Relaxed structures: YPd2Al

Hydrostatic pressure was applied to YPd2Al. The atoms and the lattice relaxed at each pressure.

YPd2Al (P63/mmc), relaxed in HSE12 (our DFT code):
{"group": "P6_3/mmc", "cell": {"a": 4.354, "c": 9.134}, "sites": [["Al", "2a", 0, 0, 0], ["Pd", "4f", "1/3", "2/3", 0.5769], ["Y", "2c", "1/3", "2/3", 0.25]]}

YPd2Al (P63/mmc), relaxed in LDA (SIESTA):
{"group": "P6_3/mmc", "cell": {"a": 4.301, "c": 8.868}, "sites": [["Al", "2a", 0, 0, 0], ["Pd", "4f", "1/3", "2/3", 0.5799], ["Y", "2c", "1/3", "2/3", 0.25]]}

YPd2Al (P63/mmc), at 3 GPa, relaxed in r2SCAN (our DFT code):
{"group": "P6_3/mmc", "cell": {"a": 4.318, "c": 9.04}, "sites": [["Al", "2a", 0, 0, 0], ["Pd", "4f", "1/3", "2/3", 0.5788], ["Y", "2c", "1/3", "2/3", 0.25]]}

YPd2Al (P63/mmc), at 3 GPa, relaxed in PBEsol (our DFT code):
{"group": "P6_3/mmc", "cell": {"a": 4.298, "c": 8.912}, "sites": [["Al", "2a", 0, 0, 0], ["Pd", "4f", "1/3", "2/3", 0.5798], ["Y", "2c", "1/3", "2/3", 0.25]]}

YPd2Al (P63/mmc), at 3 GPa, relaxed in optB86b-vdW (VASP):
{"group": "P6_3/mmc", "cell": {"a": 4.319, "c": 8.968}, "sites": [["Al", "2a", 0, 0, 0], ["Pd", "4f", "1/3", "2/3", 0.5806], ["Y", "2c", "1/3", "2/3", 0.25]]}

YPd2Al (P63/mmc), at 3 GPa, relaxed in OFR2 (VASP):
{"group": "P6_3/mmc", "cell": {"a": 4.297, "c": 8.955}, "sites": [["Al", "2a", 0, 0, 0], ["Pd", "4f", "1/3", "2/3", 0.5796], ["Y", "2c", "1/3", "2/3", 0.25]]}

YPd2Al (P63/mmc), at 3 GPa, relaxed in HSE06 (our DFT code):
{"group": "P6_3/mmc", "cell": {"a": 4.322, "c": 9.041}, "sites": [["Al", "2a", 0, 0, 0], ["Pd", "4f", "1/3", "2/3", 0.5785], ["Y", "2c", "1/3", "2/3", 0.25]]}

YPd2Al (P63/mmc), at 3 GPa, relaxed in HSE12 (our DFT code):
{"group": "P6_3/mmc", "cell": {"a": 4.321, "c": 9.037}, "sites": [["Al", "2a", 0, 0, 0], ["Pd", "4f", "1/3", "2/3", 0.5782], ["Y", "2c", "1/3", "2/3", 0.25]]}

YPd2Al (P63/mmc), at 6 GPa, relaxed in r2SCAN (our DFT code):
{"group": "P6_3/mmc", "cell": {"a": 4.29, "c": 8.953}, "sites": [["Al", "2a", 0, 0, 0], ["Pd", "4f", "1/3", "2/3", 0.5798], ["Y", "2c", "1/3", "2/3", 0.25]]}

YPd2Al (P63/mmc), at 6 GPa, relaxed in PBEsol (our DFT code):
{"group": "P6_3/mmc", "cell": {"a": 4.27, "c": 8.831}, "sites": [["Al", "2a", 0, 0, 0], ["Pd", "4f", "1/3", "2/3", 0.5807], ["Y", "2c", "1/3", "2/3", 0.25]]}

YPd2Al (P63/mmc), at 6 GPa, relaxed in optB86b-vdW (VASP):
{"group": "P6_3/mmc", "cell": {"a": 4.29, "c": 8.886}, "sites": [["Al", "2a", 0, 0, 0], ["Pd", "4f", "1/3", "2/3", 0.5814], ["Y", "2c", "1/3", "2/3", 0.25]]}

YPd2Al (P63/mmc), at 6 GPa, relaxed in OFR2 (VASP):
{"group": "P6_3/mmc", "cell": {"a": 4.27, "c": 8.872}, "sites": [["Al", "2a", 0, 0, 0], ["Pd", "4f", "1/3", "2/3", 0.5805], ["Y", "2c", "1/3", "2/3", 0.25]]}

YPd2Al (P63/mmc), at 6 GPa, relaxed in HSE06 (our DFT code):
{"group": "P6_3/mmc", "cell": {"a": 4.292, "c": 8.956}, "sites": [["Al", "2a", 0, 0, 0], ["Pd", "4f", "1/3", "2/3", 0.5796], ["Y", "2c", "1/3", "2/3", 0.25]]}

YPd2Al (P63/mmc), at 6 GPa, relaxed in HSE12 (our DFT code):
{"group": "P6_3/mmc", "cell": {"a": 4.291, "c": 8.954}, "sites": [["Al", "2a", 0, 0, 0], ["Pd", "4f", "1/3", "2/3", 0.5793], ["Y", "2c", "1/3", "2/3", 0.25]]}

YPd2Al (P63/mmc), at 9 GPa, relaxed in r2SCAN (our DFT code):
{"group": "P6_3/mmc", "cell": {"a": 4.264, "c": 8.874}, "sites": [["Al", "2a", 0, 0, 0], ["Pd", "4f", "1/3", "2/3", 0.5806], ["Y", "2c", "1/3", "2/3", 0.25]]}

YPd2Al (P63/mmc), at 9 GPa, relaxed in PBEsol (our DFT code):
{"group": "P6_3/mmc", "cell": {"a": 4.245, "c": 8.759}, "sites": [["Al", "2a", 0, 0, 0], ["Pd", "4f", "1/3", "2/3", 0.5815], ["Y", "2c", "1/3", "2/3", 0.25]]}

YPd2Al (P63/mmc), at 9 GPa, relaxed in optB86b-vdW (VASP):
{"group": "P6_3/mmc", "cell": {"a": 4.264, "c": 8.813}, "sites": [["Al", "2a", 0, 0, 0], ["Pd", "4f", "1/3", "2/3", 0.582], ["Y", "2c", "1/3", "2/3", 0.25]]}

YPd2Al (P63/mmc), at 9 GPa, relaxed in OFR2 (VASP):
{"group": "P6_3/mmc", "cell": {"a": 4.245, "c": 8.799}, "sites": [["Al", "2a", 0, 0, 0], ["Pd", "4f", "1/3", "2/3", 0.5813], ["Y", "2c", "1/3", "2/3", 0.25]]}

YPd2Al (P63/mmc), at 9 GPa, relaxed in HSE06 (our DFT code):
{"group": "P6_3/mmc", "cell": {"a": 4.265, "c": 8.88}, "sites": [["Al", "2a", 0, 0, 0], ["Pd", "4f", "1/3", "2/3", 0.5804], ["Y", "2c", "1/3", "2/3", 0.25]]}

YPd2Al (P63/mmc), at 9 GPa, relaxed in HSE12 (our DFT code):
{"group": "P6_3/mmc", "cell": {"a": 4.263, "c": 8.88}, "sites": [["Al", "2a", 0, 0, 0], ["Pd", "4f", "1/3", "2/3", 0.5802], ["Y", "2c", "1/3", "2/3", 0.25]]}

YPd2Al (P63/mmc), at 12 GPa, relaxed in r2SCAN (our DFT code):
{"group": "P6_3/mmc", "cell": {"a": 4.241, "c": 8.804}, "sites": [["Al", "2a", 0, 0, 0], ["Pd", "4f", "1/3", "2/3", 0.5813], ["Y", "2c", "1/3", "2/3", 0.25]]}

YPd2Al (P63/mmc), at 12 GPa, relaxed in PBEsol (our DFT code):
{"group": "P6_3/mmc", "cell": {"a": 4.222, "c": 8.696}, "sites": [["Al", "2a", 0, 0, 0], ["Pd", "4f", "1/3", "2/3", 0.582], ["Y", "2c", "1/3", "2/3", 0.25]]}

YPd2Al (P63/mmc), at 12 GPa, relaxed in optB86b-vdW (VASP):
{"group": "P6_3/mmc", "cell": {"a": 4.239, "c": 8.749}, "sites": [["Al", "2a", 0, 0, 0], ["Pd", "4f", "1/3", "2/3", 0.5825], ["Y", "2c", "1/3", "2/3", 0.25]]}

YPd2Al (P63/mmc), at 12 GPa, relaxed in r2SCAN+SOC (our DFT code):
{"group": "P6_3/mmc", "cell": {"a": 4.239, "c": 8.81}, "sites": [["Al", "2a", 0, 0, 0], ["Pd", "4f", "1/3", "2/3", 0.5813], ["Y", "2c", "1/3", "2/3", 0.25]]}

YPd2Al (P63/mmc), at 12 GPa, relaxed in OFR2 (VASP):
{"group": "P6_3/mmc", "cell": {"a": 4.222, "c": 8.733}, "sites": [["Al", "2a", 0, 0, 0], ["Pd", "4f", "1/3", "2/3", 0.5819], ["Y", "2c", "1/3", "2/3", 0.25]]}

YPd2Al (P63/mmc), at 12 GPa, relaxed in HSE06 (our DFT code):
{"group": "P6_3/mmc", "cell": {"a": 4.24, "c": 8.811}, "sites": [["Al", "2a", 0, 0, 0], ["Pd", "4f", "1/3", "2/3", 0.5811], ["Y", "2c", "1/3", "2/3", 0.25]]}

YPd2Al (P63/mmc), at 12 GPa, relaxed in HSE12 (our DFT code):
{"group": "P6_3/mmc", "cell": {"a": 4.239, "c": 8.812}, "sites": [["Al", "2a", 0, 0, 0], ["Pd", "4f", "1/3", "2/3", 0.5809], ["Y", "2c", "1/3", "2/3", 0.25]]}

YPd2Al (P63/mmc), at 12 GPa, relaxed in LDA (SIESTA):
{"group": "P6_3/mmc", "cell": {"a": 4.197, "c": 8.6}, "sites": [["Al", "2a", 0, 0, 0], ["Pd", "4f", "1/3", "2/3", 0.5826], ["Y", "2c", "1/3", "2/3", 0.25]]}
